Relaxed structures: VCrPd14

One point defect at a time was put into VCrPd14: Pd vacancy (site 1 of 5); V-on-Pd antisite (site 3 of 5); Pd vacancy (site 4 of 5). The perfect cell has 32 atoms. Its lattice was held, and the atoms relaxed.

VCrPd14 (P4/mmm), spin-polarized, relaxed in PBEsol (doubtful):
{"group": "P4/mmm", "cell": {"a": 5.446, "c": 7.714}, "sites": [["Cr", "1c", 0.5, 0.5, 0], ["Pd", "1b", 0, 0, 0.5], ["Pd", "1d", 0.5, 0.5, 0.5], ["Pd", "2e", 0, 0.5, 0.5], ["Pd", "2f", 0, 0.5, 0], ["Pd", "8r", 0.2492, 0.2492, 0.241], ["V", "1a", 0, 0, 0]]}

A neutral Pd vacancy (site 1 of 5) in VCrPd14 (P4/mmm), 32-atom cell, spin-polarized, relaxed in PBEsol:
{"group": "I4/mmm", "cell": {"a": 7.702, "c": 15.427}, "sites": [["Cr", "4d", 0, 0.5, 0.25], ["Pd", "2b", 0, 0, 0.5], ["Pd", "4c", 0, 0.5, 0], ["Pd", "8f", 0.25, 0.25, 0.25], ["Pd", "8h", 0.2473, 0.2473, 0], ["Pd", "16n", 0, 0.2466, 0.1282], ["Pd", "16n", 0, 0.2502, 0.3712], ["V", "4e", 0, 0, 0.2488]]}

A neutral Pd vacancy (site 1 of 5) in VCrPd14 (P4/mmm), 32-atom cell, spin-polarized, relaxed in r2SCAN (doubtful):
{"group": "I4/mmm", "cell": {"a": 7.777, "c": 15.618}, "sites": [["Cr", "4d", 0, 0.5, 0.25], ["Pd", "2b", 0, 0, 0.5], ["Pd", "4c", 0, 0.5, 0], ["Pd", "8f", 0.25, 0.25, 0.25], ["Pd", "8h", 0.2472, 0.2472, 0], ["Pd", "16n", 0, 0.2456, 0.1269], ["Pd", "16n", 0, 0.2495, 0.3722], ["V", "4e", 0, 0, 0.2495]]}

A neutral V-on-Pd antisite (site 3 of 5) in VCrPd14 (P4/mmm), 32-atom cell, spin-polarized, relaxed in PBEsol (doubtful):
{"group": "Fmmm", "cell": {"a": 10.892, "b": 10.892, "c": 15.427}, "sites": [["Cr", "8c", 0, 0.25, 0.25], ["Pd", "4b", 0, 0, 0.5], ["Pd", "8e", 0.25, 0.25, 0], ["Pd", "8f", 0.25, 0.25, 0.25], ["Pd", "8g", 0.2436, 0, 0], ["Pd", "8h", 0, 0.2436, 0], ["Pd", "8i", 0, 0, 0.2508], ["Pd", "32p", 0.124, 0.1235, 0.1278], ["Pd", "32p", 0.1257, 0.1246, 0.3718], ["V", "4a", 0, 0, 0], ["V", "8d", 0.25, 0, 0.25]]}

A neutral V-on-Pd antisite (site 3 of 5) in VCrPd14 (P4/mmm), 32-atom cell, spin-polarized, relaxed in r2SCAN (doubtful):
{"group": "Fmmm", "cell": {"a": 10.998, "b": 10.998, "c": 15.618}, "sites": [["Cr", "8c", 0, 0.25, 0.25], ["Pd", "4b", 0, 0, 0.5], ["Pd", "8e", 0.25, 0.25, 0], ["Pd", "8f", 0.25, 0.25, 0.25], ["Pd", "8g", 0.2446, 0, 0], ["Pd", "8h", 0, 0.2453, 0], ["Pd", "8i", 0, 0, 0.2502], ["Pd", "32p", 0.1245, 0.1237, 0.1269], ["Pd", "32p", 0.1259, 0.1243, 0.3725], ["V", "4a", 0, 0, 0], ["V", "8d", 0.25, 0, 0.25]]}

A neutral Pd vacancy (site 4 of 5) in VCrPd14 (P4/mmm), 32-atom cell, spin-polarized, relaxed in PBEsol:
{"group": "Fmmm", "cell": {"a": 10.892, "b": 10.892, "c": 15.427}, "sites": [["Cr", "8h", 0, 0.2486, 0], ["Pd", "4b", 0, 0, 0.5], ["Pd", "8c", 0, 0.25, 0.25], ["Pd", "8d", 0.25, 0, 0.25], ["Pd", "8e", 0.25, 0.25, 0], ["Pd", "8f", 0.25, 0.25, 0.25], ["Pd", "8i", 0, 0, 0.2487], ["Pd", "32p", 0.1221, 0.1212, 0.1154], ["Pd", "32p", 0.1261, 0.1255, 0.3792], ["V", "8g", 0.2494, 0, 0]]}

A neutral Pd vacancy (site 4 of 5) in VCrPd14 (P4/mmm), 32-atom cell, spin-polarized, relaxed in r2SCAN (doubtful):
{"group": "Fmmm", "cell": {"a": 10.998, "b": 10.998, "c": 15.618}, "sites": [["Cr", "8h", 0, 0.2467, 0], ["Pd", "4b", 0, 0, 0.5], ["Pd", "8c", 0, 0.25, 0.25], ["Pd", "8d", 0.25, 0, 0.25], ["Pd", "8e", 0.25, 0.25, 0], ["Pd", "8f", 0.25, 0.25, 0.25], ["Pd", "8i", 0, 0, 0.2492], ["Pd", "32p", 0.1229, 0.1211, 0.1172], ["Pd", "32p", 0.1265, 0.1254, 0.3783], ["V", "8g", 0.2486, 0, 0.5]]}
